Relaxed structures: TlAlPAs

In TlAlPAs, a fraction x of the As atoms was replaced by Sb. Every composition used one cell of 16 atoms with 4 of these sites, and the atoms and the lattice relaxed.

TlAlPAs (P3m1), relaxed in PBE (CP2K):
{"group": "P3m1", "cell": {"a": 4.16, "c": 6.943}, "sites": [["Al", "1c", "2/3", "1/3", 0.9914], ["As", "1c", "2/3", "1/3", 0.3492], ["P", "1a", 0, 0, 0.8957], ["Tl", "1a", 0, 0, 0.5136]]}

Tl4Al4P4SbAs3 (P3m1), relaxed in PBEsol (VASP):
{"group": "P3m1", "cell": {"a": 8.265, "c": 6.897}, "sites": [["Al", "1c", "2/3", "1/3", 0.9667], ["Al", "3d", 0.1668, 0.3336, 0.9938], ["As", "3d", 0.1679, 0.3357, 0.3515], ["P", "1b", "1/3", "2/3", 0.8963], ["P", "3d", 0.3294, 0.1647, 0.8938], ["Sb", "1c", "2/3", "1/3", 0.3478], ["Tl", "1b", "1/3", "2/3", 0.5172], ["Tl", "3d", 0.3207, 0.1603, 0.5182]]}

Tl4Al4P4SbAs3 (P3m1), relaxed in PBE (CP2K):
{"group": "P3m1", "cell": {"a": 8.389, "c": 7.023}, "sites": [["Al", "1c", "2/3", "1/3", 0.9691], ["Al", "3d", 0.1667, 0.3335, 0.994], ["As", "3d", 0.1677, 0.3354, 0.3494], ["P", "1b", "1/3", "2/3", 0.8975], ["P", "3d", 0.3296, 0.1648, 0.895], ["Sb", "1c", "2/3", "1/3", 0.3469], ["Tl", "1b", "1/3", "2/3", 0.5164], ["Tl", "3d", 0.3206, 0.1603, 0.5182]]}

Tl2Al2P2SbAs (Pm), relaxed in r2SCAN (VASP):
{"group": "Pm", "cell": {"a": 7.011, "b": 4.173, "c": 7.229, "beta": 90.01}, "sites": [["Al", "1a", 0.0277, 0, 0.3319], ["Al", "1b", 0.0026, 0.5, 0.8321], ["As", "1b", 0.6495, 0.5, 0.8366], ["P", "1a", 0.1048, 0, 0.9948], ["P", "1b", 0.1073, 0.5, 0.5026], ["Sb", "1a", 0.6512, 0, 0.3323], ["Tl", "1a", 0.4794, 0, 0.9885], ["Tl", "1b", 0.4776, 0.5, 0.5145]]}

Tl2Al2P2SbAs (Pm), relaxed in PBEsol (VASP):
{"group": "Pm", "cell": {"a": 6.988, "b": 4.153, "c": 7.217, "beta": 90.04}, "sites": [["Al", "1a", 0.03, 0, 0.3309], ["Al", "1b", 0.0035, 0.5, 0.8315], ["As", "1b", 0.6488, 0.5, 0.8377], ["P", "1a", 0.1043, 0, 0.9943], ["P", "1b", 0.1069, 0.5, 0.502], ["Sb", "1a", 0.6521, 0, 0.3319], ["Tl", "1a", 0.4776, 0, 0.9892], ["Tl", "1b", 0.4768, 0.5, 0.5159]]}

Tl2Al2P2SbAs (Pm), relaxed in PBE (CP2K):
{"group": "Pm", "cell": {"a": 7.111, "b": 4.22, "c": 7.331, "beta": 90.04}, "sites": [["Al", "1a", 0.0282, 0, 0.3316], ["Al", "1b", 0.0037, 0.5, 0.8318], ["As", "1b", 0.6508, 0.5, 0.8369], ["P", "1a", 0.103, 0, 0.995], ["P", "1b", 0.1058, 0.5, 0.5022], ["Sb", "1a", 0.6531, 0, 0.3317], ["Tl", "1a", 0.4783, 0, 0.9886], ["Tl", "1b", 0.477, 0.5, 0.5154]]}

Tl4Al4P4Sb3As (P3m1), unstable to distortion according to a learned potential, relaxed in PBEsol (VASP):
{"group": "P3m1", "cell": {"a": 8.364, "c": 7.092}, "sites": [["Al", "1a", 0, 0, 0.0012], ["Al", "3d", 0.0003, 0.5002, 0.0268], ["As", "1a", 0, 0, 0.6495], ["P", "1c", "2/3", "1/3", 0.1069], ["P", "3d", 0.1647, 0.3295, 0.1054], ["Sb", "3d", 0.0029, 0.5014, 0.6526], ["Tl", "1c", "2/3", "1/3", 0.4705], ["Tl", "3d", 0.1599, 0.3199, 0.4724]]}

Tl4Al4P4Sb3As (P3m1), unstable to distortion according to a learned potential, relaxed in PBE (CP2K):
{"group": "P3m1", "cell": {"a": 8.503, "c": 7.215}, "sites": [["Al", "1a", 0, 0, 0.9982], ["Al", "3d", 0.0001, 0.5001, 0.9747], ["As", "1a", 0, 0, 0.3482], ["P", "1c", "2/3", "1/3", 0.8942], ["P", "3d", 0.1649, 0.3298, 0.8957], ["Sb", "3d", 0.0025, 0.5013, 0.3463], ["Tl", "1c", "2/3", "1/3", 0.5292], ["Tl", "3d", 0.1599, 0.3198, 0.5267]]}

TlAlPSb (P3m1), relaxed in r2SCAN (VASP):
{"group": "P3m1", "cell": {"a": 4.232, "c": 7.203}, "sites": [["Al", "1c", "2/3", "1/3", 0.0222], ["P", "1b", "1/3", "2/3", 0.1069], ["Sb", "1c", "2/3", "1/3", 0.6515], ["Tl", "1b", "1/3", "2/3", 0.4693]]}

TlAlPSb (P3m1), relaxed in PBEsol (VASP):
{"group": "P3m1", "cell": {"a": 4.192, "c": 7.227}, "sites": [["Al", "1c", "2/3", "1/3", 0.0237], ["P", "1a", 0, 0, 0.1062], ["Sb", "1c", "2/3", "1/3", 0.6543], ["Tl", "1a", 0, 0, 0.4658]]}

TlAlPSb (P3m1), relaxed in PBE (CP2K):
{"group": "P3m1", "cell": {"a": 4.262, "c": 7.356}, "sites": [["Al", "1c", "2/3", "1/3", 0.9774], ["P", "1a", 0, 0, 0.8949], ["Sb", "1c", "2/3", "1/3", 0.3442], ["Tl", "1a", 0, 0, 0.5335]]}
